Relaxed structures: InBiS2

In InBiS2, every In atom was replaced by Na, Au or Tl. Each began in the structure of InBiS2, and the atoms and the lattice relaxed within its symmetry.

TlBiS2 (P-6m2), unstable to distortion according to a learned potential, relaxed in PBEsol (GPAW):
{"group": "P-6m2", "cell": {"a": 3.873, "c": 9.022}, "sites": [["Bi", "1d", "1/3", "2/3", 0.5], ["S", "2g", 0, 0, 0.312], ["Tl", "1a", 0, 0, 0]]}

NaBiS2 (P-6m2), held on the lattice of InBiS2, relaxed in PBEsol (GPAW):
{"group": "P-6m2", "cell": {"a": 3.814, "c": 8.788}, "sites": [["Bi", "1d", "1/3", "2/3", 0.5], ["Na", "1a", 0, 0, 0], ["S", "2g", 0, 0, 0.3007]]}
